Relaxed structures: K3VO4

Films of K3VO4 with (100) faces were cut to different thicknesses. Each has the bulk's composition, and bare surfaces. The in-plane lattice was held at the bulk's, and all atoms relaxed.

K3VO4 (I-42m), relaxed in HSE06:
{"group": "I-42m", "cell": {"a": 5.607, "c": 10.32}, "sites": [["K", "2a", 0, 0, 0], ["K", "4d", 0, 0.5, 0.25], ["O", "8i", 0.1767, 0.1767, 0.5947], ["V", "2b", 0, 0, 0.5]]}

K3VO4 (I-42m), relaxed in r2SCAN+rVV10:
{"group": "I-42m", "cell": {"a": 5.569, "c": 10.191}, "sites": [["K", "2a", 0, 0, 0], ["K", "4d", 0, 0.5, 0.25], ["O", "8i", 0.1796, 0.1796, 0.5959], ["V", "2b", 0, 0, 0.5]]}

The (100) surface of K3VO4 (I-42m), 5.6 Å film, relaxed in HSE06:
16
Lattice="10.3171 0 0 0 5.6083 0 0 0 17.7756" pbc="T T F"
K 5.159 2.804 6.445
O 1.454 2.804 7.497
O 8.863 2.804 7.497
K 1.91 0 8.111
K 8.408 0 8.111
O 5.159 1.369 8.38
V 0 2.804 8.39
O 5.159 4.24 8.38
V 5.159 0 9.386
O 0 1.435 9.396
O 0 4.173 9.396
K 3.249 2.804 9.665
K 7.068 2.804 9.665
O 3.705 0 10.279
O 6.612 0 10.279
K 0 0 11.331

The (100) surface of K3VO4 (I-42m), 5.6 Å film, relaxed in PBEsol:
16
Lattice="10.2754 0 0 0 5.5552 0 0 0 17.7756" pbc="T T F"
K 5.138 2.778 6.434
O 1.469 2.777 7.505
O 8.806 2.778 7.505
K 1.896 0 8.137
K 8.38 0 8.137
O 5.137 1.377 8.363
V 0 2.778 8.399
O 5.138 4.178 8.363
V 5.138 0 9.376
O 0 1.4 9.412
O 0 4.155 9.412
K 3.242 2.778 9.638
K 7.033 2.777 9.638
O 3.669 0 10.271
O 6.607 0 10.271
K 0 0 11.341

The (100) surface of K3VO4 (I-42m), 5.6 Å film, relaxed in r2SCAN:
16
Lattice="10.2726 0 0 0 5.5955 0 0 0 17.7756" pbc="T T F"
K 5.136 2.798 6.449
O 1.471 2.798 7.472
O 8.802 2.798 7.472
K 1.922 0 8.11
K 8.35 0 8.11
O 5.136 1.377 8.399
V 0 2.798 8.363
O 5.136 4.219 8.399
V 5.136 0 9.413
O 0 1.421 9.377
O 0 4.174 9.377
K 3.214 2.798 9.665
K 7.059 2.798 9.665
O 3.665 0 10.304
O 6.607 0 10.304
K 0 0 11.327

The (100) surface of K3VO4 (I-42m), 5.6 Å film, relaxed in r2SCAN+rVV10:
16
Lattice="10.1913 0 0 0 5.5691 0 0 0 17.7756" pbc="T T F"
K 5.096 2.785 6.471
O 1.475 2.785 7.448
O 8.716 2.785 7.448
K 1.929 0 8.096
K 8.262 0 8.096
V 0 2.785 8.334
O 5.096 1.373 8.426
O 5.096 4.196 8.426
O 0 1.412 9.35
O 0 4.158 9.35
V 5.096 0 9.442
K 3.166 2.785 9.679
K 7.025 2.785 9.679
O 3.621 0 10.328
O 6.57 0 10.328
K 0 0 11.304

The (100) surface of K3VO4 (I-42m), 8.3 Å film, relaxed in HSE06:
24
Lattice="10.3171 0 0 0 5.6083 0 0 0 20.5531" pbc="T T F"
O 8.884 2.594 6.451
O 1.433 3.014 6.451
K 8.414 0.1 7.108
K 1.903 5.508 7.108
V 0 2.804 7.329
K 5.159 2.804 7.886
O 0.224 1.462 8.362
O 10.093 4.147 8.362
O 6.175 0.975 9.297
O 4.142 4.633 9.297
K 0 0 10.277
V 5.159 0 10.277
K 2.033 2.804 10.277
K 8.285 2.804 10.277
O 4.142 0.975 11.256
O 6.175 4.633 11.256
O 10.093 1.462 12.191
O 0.224 4.147 12.191
K 5.159 2.804 12.667
V 0 2.804 13.225
K 1.903 0.1 13.445
K 8.414 5.508 13.445
O 1.433 2.594 14.102
O 8.884 3.014 14.102

The (100) surface of K3VO4 (I-42m), 8.3 Å film, relaxed in PBEsol:
24
Lattice="10.2754 0 0 0 5.5552 0 0 0 20.5531" pbc="T T F"
O 8.828 2.573 6.454
O 1.448 2.982 6.454
K 8.383 0.104 7.136
K 1.893 5.451 7.136
V 0 2.778 7.333
K 5.138 2.778 7.895
O 0.218 1.428 8.374
O 10.057 4.128 8.374
O 6.167 0.981 9.292
O 4.108 4.574 9.292
K 0 0 10.277
V 5.138 0 10.277
K 2.02 2.778 10.277
K 8.256 2.778 10.277
O 4.108 0.981 11.261
O 6.167 4.574 11.261
O 10.057 1.428 12.179
O 0.218 4.128 12.179
K 5.138 2.778 12.658
V 0 2.778 13.22
K 1.893 0.104 13.417
K 8.383 5.451 13.417
O 1.448 2.573 14.099
O 8.828 2.982 14.099

The (100) surface of K3VO4 (I-42m), 8.3 Å film, relaxed in r2SCAN:
24
Lattice="10.2726 0 0 0 5.5955 0 0 0 20.5531" pbc="T T F"
O 8.813 2.64 6.454
O 1.459 2.955 6.454
K 8.364 0.102 7.139
K 1.909 5.493 7.139
V 0 2.798 7.324
K 5.136 2.798 7.865
O 0.167 1.444 8.366
O 10.105 4.152 8.366
O 6.166 0.979 9.291
O 4.107 4.616 9.291
K 0 0 10.277
V 5.136 0 10.277
K 2 2.798 10.277
K 8.272 2.798 10.277
O 4.107 0.979 11.262
O 6.166 4.616 11.262
O 10.105 1.444 12.188
O 0.167 4.152 12.188
K 5.136 2.798 12.688
V 0 2.798 13.23
K 1.909 0.102 13.414
K 8.364 5.493 13.414
O 1.459 2.64 14.099
O 8.813 2.955 14.099

The (100) surface of K3VO4 (I-42m), 8.3 Å film, relaxed in r2SCAN+rVV10:
24
Lattice="10.1913 0 0 0 5.5691 0 0 0 20.5531" pbc="T T F"
O 8.724 2.646 6.47
O 1.467 2.923 6.47
K 8.276 0.101 7.174
K 1.916 5.468 7.174
V 0 2.785 7.331
K 5.096 2.785 7.85
O 0.149 1.433 8.375
O 10.042 4.136 8.375
O 6.127 0.977 9.29
O 4.064 4.592 9.29
K 0 0 10.277
V 5.096 0 10.277
K 1.978 2.785 10.277
K 8.213 2.785 10.277
O 4.064 0.977 11.263
O 6.127 4.592 11.263
O 10.042 1.433 12.178
O 0.149 4.136 12.178
K 5.096 2.785 12.703
V 0 2.785 13.222
K 1.916 0.101 13.379
K 8.276 5.468 13.379
O 1.467 2.646 14.083
O 8.724 2.923 14.083

The (100) surface of K3VO4 (I-42m), 11.1 Å film, relaxed in HSE06:
32
Lattice="10.3171 0 0 0 5.6083 0 0 0 23.3307" pbc="T T F"
O 1.465 2.813 7.022
O 8.852 2.796 7.022
K 5.159 2.804 7.398
K 8.414 0.065 7.618
K 1.903 5.544 7.618
V 0 2.804 7.882
O 6.101 1.035 8.912
O 0.022 1.444 8.916
O 10.296 4.164 8.916
O 4.216 4.573 8.912
V 5.159 0 9.893
K 8.027 2.698 10.097
K 2.29 2.91 10.097
O 4.066 0.897 10.859
O 6.252 4.711 10.859
K 0 0 11.033
K 5.159 2.804 12.298
O 9.224 1.907 12.472
O 1.093 3.701 12.472
K 2.868 0.106 13.234
K 7.449 5.502 13.234
V 0 2.804 13.438
O 5.18 1.36 14.415
O 0.942 1.769 14.419
O 9.375 3.84 14.419
O 5.137 4.248 14.415
V 5.159 0 15.448
K 3.255 2.739 15.712
K 7.062 2.869 15.712
K 0 0 15.933
O 3.693 0.009 16.309
O 6.624 5.6 16.309

The (100) surface of K3VO4 (I-42m), 11.1 Å film, relaxed in PBEsol:
32
Lattice="10.2754 0 0 0 5.5552 0 0 0 23.3307" pbc="T T F"
O 1.483 2.788 7.077
O 8.793 2.767 7.077
K 5.138 2.778 7.4
K 8.381 0.064 7.694
K 1.894 5.491 7.694
V 0 2.778 7.935
O 6.076 1.056 8.919
O 4.199 4.5 8.919
O 0.023 1.41 8.977
O 10.252 4.146 8.977
V 5.138 0 9.905
K 7.994 2.674 10.106
K 2.281 2.881 10.106
O 4.017 0.884 10.875
O 6.258 4.671 10.875
K 0 0 11.085
K 5.138 2.778 12.246
O 9.155 1.894 12.456
O 1.12 3.661 12.456
K 2.857 0.103 13.225
K 7.419 5.452 13.225
V 0 2.778 13.426
O 5.161 1.368 14.353
O 0.938 1.722 14.411
O 9.337 3.833 14.411
O 5.115 4.187 14.353
V 5.138 0 15.395
K 3.244 2.713 15.637
K 7.032 2.842 15.637
K 0 0 15.931
O 3.655 0.01 16.254
O 6.62 5.545 16.254

The (100) surface of K3VO4 (I-42m), 11.1 Å film, relaxed in r2SCAN:
32
Lattice="10.2726 0 0 0 5.5955 0 0 0 23.3307" pbc="T T F"
O 1.484 2.801 7.09
O 8.788 2.795 7.09
K 5.136 2.798 7.329
K 8.361 0.055 7.715
K 1.911 5.54 7.715
V 0 2.798 7.946
O 6.043 1.081 8.909
O 4.23 4.514 8.909
O 0.017 1.43 8.986
O 10.256 4.166 8.986
V 5.136 0 9.893
K 7.974 2.694 10.103
K 2.298 2.901 10.103
O 3.993 0.856 10.863
O 6.28 4.74 10.863
K 0 0 11.112
K 5.136 2.798 12.219
O 9.129 1.942 12.468
O 1.143 3.653 12.468
K 2.838 0.104 13.228
K 7.434 5.492 13.228
V 0 2.798 13.438
O 5.153 1.368 14.344
O 5.12 4.228 14.344
O 0.906 1.717 14.422
O 9.366 3.879 14.422
V 5.136 0 15.385
K 3.225 2.742 15.616
K 7.048 2.853 15.616
K 0 0 16.002
O 3.652 0.003 16.241
O 6.621 5.592 16.241

The (100) surface of K3VO4 (I-42m), 11.1 Å film, relaxed in r2SCAN+rVV10:
32
Lattice="10.1913 0 0 0 5.5691 0 0 0 23.3307" pbc="T T F"
O 1.489 2.782 7.145
O 8.703 2.787 7.145
K 5.096 2.785 7.293
K 8.276 0.047 7.789
K 1.915 5.523 7.789
V 0 2.785 7.996
O 5.964 1.11 8.92
O 4.227 4.459 8.92
O 0.013 1.419 9.037
O 10.179 4.15 9.037
V 5.096 0 9.901
K 7.893 2.684 10.114
K 2.299 2.885 10.114
O 3.922 0.817 10.867
O 6.269 4.752 10.867
K 0 0 11.161
K 5.096 2.785 12.17
O 9.018 1.967 12.464
O 1.174 3.602 12.464
K 2.797 0.1 13.217
K 7.394 5.469 13.217
V 0 2.785 13.429
O 5.108 1.365 14.294
O 5.083 4.204 14.294
O 0.868 1.675 14.411
O 9.323 3.894 14.411
V 5.096 0 15.335
K 3.181 2.738 15.542
K 7.011 2.831 15.542
K 0 0 16.038
O 6.584 0.002 16.186
O 3.607 5.567 16.186

The (100) surface of K3VO4 (I-42m), 13.9 Å film, relaxed in HSE06:
40
Lattice="10.3171 0 0 0 5.6083 0 0 0 26.1083" pbc="T T F"
O 8.851 2.717 6.777
O 1.466 2.891 6.777
K 8.427 0.086 7.367
K 1.891 5.522 7.367
V 0 2.804 7.633
K 5.159 2.804 7.762
O 0.1 1.444 8.656
O 10.217 4.164 8.656
O 6.247 0.867 9.084
O 4.071 4.741 9.084
K 8.019 2.755 9.993
K 2.298 2.853 9.993
V 5.159 0 10.089
K 0 0 10.691
O 4.268 1.078 11.076
O 6.05 4.531 11.076
O 9.284 1.831 12.109
O 1.033 3.778 12.109
K 2.786 0 13.054
K 7.531 0 13.054
V 0 2.804 13.054
K 5.159 2.804 13.054
O 1.033 1.831 14
O 9.284 3.778 14
O 6.05 1.078 15.032
O 4.268 4.531 15.032
K 0 0 15.417
V 5.159 0 16.02
K 2.298 2.755 16.116
K 8.019 2.853 16.116
O 4.071 0.867 17.024
O 6.247 4.741 17.024
O 10.217 1.444 17.453
O 0.1 4.164 17.453
K 5.159 2.804 18.346
V 0 2.804 18.475
K 1.891 0.086 18.742
K 8.427 5.522 18.742
O 1.466 2.717 19.332
O 8.851 2.891 19.332

The (100) surface of K3VO4 (I-42m), 13.9 Å film, relaxed in PBEsol:
40
Lattice="10.2754 0 0 0 5.5552 0 0 0 26.1083" pbc="T T F"
O 8.791 2.7 6.828
O 1.484 2.856 6.828
K 8.398 0.086 7.429
K 1.878 5.47 7.429
V 0 2.778 7.682
K 5.138 2.778 7.819
O 0.091 1.409 8.713
O 10.184 4.146 8.713
O 6.246 0.86 9.102
O 4.03 4.695 9.102
K 7.994 2.729 10.007
K 2.281 2.826 10.007
V 5.138 0 10.114
K 0 0 10.737
O 4.25 1.095 11.107
O 6.026 4.46 11.107
O 9.226 1.802 12.107
O 1.05 3.753 12.107
K 2.79 0 13.054
K 7.485 0 13.054
V 0 2.778 13.054
K 5.138 2.778 13.054
O 1.05 1.802 14.001
O 9.226 3.753 14.001
O 6.026 1.095 15.002
O 4.25 4.46 15.002
K 0 0 15.371
V 5.138 0 15.995
K 2.281 2.729 16.102
K 7.994 2.826 16.102
O 4.03 0.86 17.006
O 6.246 4.695 17.006
O 10.184 1.409 17.395
O 0.091 4.146 17.395
K 5.138 2.778 18.289
V 0 2.778 18.426
K 1.878 0.086 18.68
K 8.398 5.47 18.68
O 1.484 2.7 19.28
O 8.791 2.856 19.28

The (100) surface of K3VO4 (I-42m), 13.9 Å film, relaxed in r2SCAN:
40
Lattice="10.2726 0 0 0 5.5955 0 0 0 26.1083" pbc="T T F"
O 8.785 2.746 6.813
O 1.487 2.849 6.813
K 8.386 0.074 7.397
K 1.886 5.521 7.397
V 0 2.798 7.664
K 5.136 2.798 7.797
O 0.067 1.429 8.694
O 10.206 4.166 8.694
O 6.256 0.842 9.08
O 4.016 4.754 9.08
K 2.282 2.841 9.985
K 7.99 2.754 9.985
V 5.136 0 10.091
K 0 0 10.73
O 4.268 1.11 11.083
O 6.005 4.485 11.083
O 9.224 1.821 12.108
O 1.049 3.774 12.108
K 2.804 0 13.054
K 7.469 0 13.054
V 0 2.798 13.054
K 5.136 2.798 13.054
O 1.049 1.821 14
O 9.224 3.774 14
O 6.005 1.11 15.025
O 4.268 4.485 15.025
K 0 0 15.379
V 5.136 0 16.018
K 2.282 2.754 16.123
K 7.99 2.841 16.123
O 4.016 0.842 17.029
O 6.256 4.754 17.029
O 10.206 1.429 17.415
O 0.067 4.166 17.415
K 5.136 2.798 18.311
V 0 2.798 18.444
K 1.886 0.074 18.712
K 8.386 5.521 18.712
O 1.487 2.746 19.295
O 8.785 2.849 19.295

The (100) surface of K3VO4 (I-42m), 13.9 Å film, relaxed in r2SCAN+rVV10:
40
Lattice="10.1913 0 0 0 5.5691 0 0 0 26.1083" pbc="T T F"
O 8.699 2.745 6.846
O 1.492 2.824 6.846
K 8.311 0.068 7.425
K 1.88 5.502 7.425
V 0 2.785 7.691
K 5.096 2.785 7.81
O 0.057 1.419 8.721
O 10.134 4.15 8.721
O 6.221 0.832 9.091
O 3.97 4.737 9.091
K 2.268 2.817 9.997
K 7.923 2.752 9.997
V 5.096 0 10.102
K 0 0 10.75
O 4.237 1.118 11.093
O 5.954 4.451 11.093
O 9.139 1.811 12.112
O 1.053 3.758 12.112
K 2.793 0 13.054
K 7.398 0 13.054
V 0 2.785 13.054
K 5.096 2.785 13.054
O 1.053 1.811 13.997
O 9.139 3.758 13.997
O 5.954 1.118 15.015
O 4.237 4.451 15.015
K 0 0 15.358
V 5.096 0 16.006
K 2.268 2.752 16.111
K 7.923 2.817 16.111
O 3.97 0.832 17.017
O 6.221 4.737 17.017
O 10.134 1.419 17.387
O 0.057 4.15 17.387
K 5.096 2.785 18.298
V 0 2.785 18.418
K 1.88 0.068 18.684
K 8.311 5.502 18.684
O 1.492 2.745 19.263
O 8.699 2.824 19.263
